Relaxed structures: TaAu4

In TaAu4, one Ta atom in 5 was replaced by Ti or Nb. All runs used one cell of 25 atoms, in which the atoms and the lattice relaxed.

TaAu4 (I4/mmm), relaxed in PBEsol:
{"group": "I4/mmm", "cell": {"a": 2.905, "c": 20.17}, "sites": [["Au", "4e", 0, 0, 0.1996], ["Au", "4e", 0, 0, 0.4031], ["Ta", "2a", 0, 0, 0]]}

TaAu4 (I4/mmm), relaxed in r2SCAN+D3(BJ):
{"group": "I4/mmm", "cell": {"a": 2.91, "c": 20.282}, "sites": [["Au", "4e", 0, 0, 0.1994], ["Au", "4e", 0, 0, 0.4032], ["Ta", "2a", 0, 0, 0]]}

TaAu4 (I4/mmm), relaxed in HSE12s:
{"group": "I4/mmm", "cell": {"a": 2.928, "c": 20.397}, "sites": [["Au", "4e", 0, 0, 0.1993], ["Au", "4e", 0, 0, 0.4032], ["Ta", "2a", 0, 0, 0]]}

Ti substituting for Ta in TaAu4 (I4/mmm), 1 in 5, relaxed in r2SCAN:
{"group": "I4/m", "cell": {"a": 6.547, "c": 20.34}, "sites": [["Au", "4e", 0, 0, 0.1988], ["Au", "4e", 0, 0, 0.4023], ["Au", "16i", 0.0983, 0.7015, 0.0954], ["Au", "16i", 0.1004, 0.6997, 0.3007], ["Ta", "8h", 0.097, 0.7038, 0.5], ["Ti", "2a", 0, 0, 0]]}

Ti substituting for Ta in TaAu4 (I4/mmm), 1 in 5, relaxed in PBEsol:
{"group": "I4/m", "cell": {"a": 6.494, "c": 20.115}, "sites": [["Au", "4e", 0, 0, 0.1993], ["Au", "4e", 0, 0, 0.4021], ["Au", "16i", 0.0986, 0.7016, 0.0961], ["Au", "16i", 0.1003, 0.6997, 0.3005], ["Ta", "8h", 0.0977, 0.7025, 0.5], ["Ti", "2a", 0, 0, 0]]}

Ti substituting for Ta in TaAu4 (I4/mmm), 1 in 5, relaxed in r2SCAN+D3(BJ):
{"group": "I4/m", "cell": {"a": 6.513, "c": 20.195}, "sites": [["Au", "4e", 0, 0, 0.199], ["Au", "4e", 0, 0, 0.4019], ["Au", "16i", 0.0983, 0.7015, 0.0958], ["Au", "16i", 0.1003, 0.6997, 0.3005], ["Ta", "8h", 0.0976, 0.7036, 0.5], ["Ti", "2a", 0, 0, 0]]}

Ti substituting for Ta in TaAu4 (I4/mmm), 1 in 5, relaxed in HSE06:
{"group": "I4/m", "cell": {"a": 6.547, "c": 20.329}, "sites": [["Au", "4e", 0, 0, 0.1991], ["Au", "4e", 0, 0, 0.4023], ["Au", "16i", 0.0989, 0.7014, 0.0959], ["Au", "16i", 0.1004, 0.6997, 0.3007], ["Ta", "8h", 0.0973, 0.7027, 0.5], ["Ti", "2a", 0, 0, 0]]}

Nb substituting for Ta in TaAu4 (I4/mmm), 1 in 5, relaxed in r2SCAN:
{"group": "I4/m", "cell": {"a": 6.545, "c": 20.409}, "sites": [["Au", "4e", 0, 0, 0.1989], ["Au", "4e", 0, 0, 0.4039], ["Au", "16i", 0.1001, 0.7003, 0.3005], ["Au", "16i", 0.101, 0.6993, 0.0966], ["Nb", "2a", 0, 0, 0], ["Ta", "8h", 0.0999, 0.6985, 0.5]]}

Nb substituting for Ta in TaAu4 (I4/mmm), 1 in 5, relaxed in PBEsol:
{"group": "I4/m", "cell": {"a": 6.489, "c": 20.207}, "sites": [["Au", "4e", 0, 0, 0.1992], ["Au", "4e", 0, 0, 0.4034], ["Au", "16i", 0.1, 0.7003, 0.3003], ["Au", "16i", 0.1007, 0.6995, 0.0971], ["Nb", "2a", 0, 0, 0], ["Ta", "8h", 0.1002, 0.6986, 0.5]]}

Nb substituting for Ta in TaAu4 (I4/mmm), 1 in 5, relaxed in r2SCAN+D3(BJ):
{"group": "I4/m", "cell": {"a": 6.504, "c": 20.313}, "sites": [["Au", "4e", 0, 0, 0.199], ["Au", "4e", 0, 0, 0.4036], ["Au", "16i", 0.1001, 0.7003, 0.3004], ["Au", "16i", 0.1009, 0.6994, 0.0969], ["Nb", "2a", 0, 0, 0], ["Ta", "8h", 0.0999, 0.6986, 0.5]]}

Nb substituting for Ta in TaAu4 (I4/mmm), 1 in 5, relaxed in HSE06:
{"group": "I4/m", "cell": {"a": 6.545, "c": 20.39}, "sites": [["Au", "4e", 0, 0, 0.199], ["Au", "4e", 0, 0, 0.4039], ["Au", "16i", 0.0999, 0.7003, 0.3006], ["Au", "16i", 0.1012, 0.6996, 0.0969], ["Nb", "2a", 0, 0, 0], ["Ta", "8h", 0.1003, 0.6974, 0.5]]}

Nb substituting for Ta in TaAu4 (I4/mmm), 1 in 5, relaxed in HSE12s:
{"group": "I4/m", "cell": {"a": 6.542, "c": 20.423}, "sites": [["Au", "4e", 0, 0, 0.199], ["Au", "4e", 0, 0, 0.4037], ["Au", "16i", 0.0999, 0.7003, 0.3006], ["Au", "16i", 0.1011, 0.6996, 0.097], ["Nb", "2a", 0, 0, 0], ["Ta", "8h", 0.1002, 0.6975, 0.5]]}
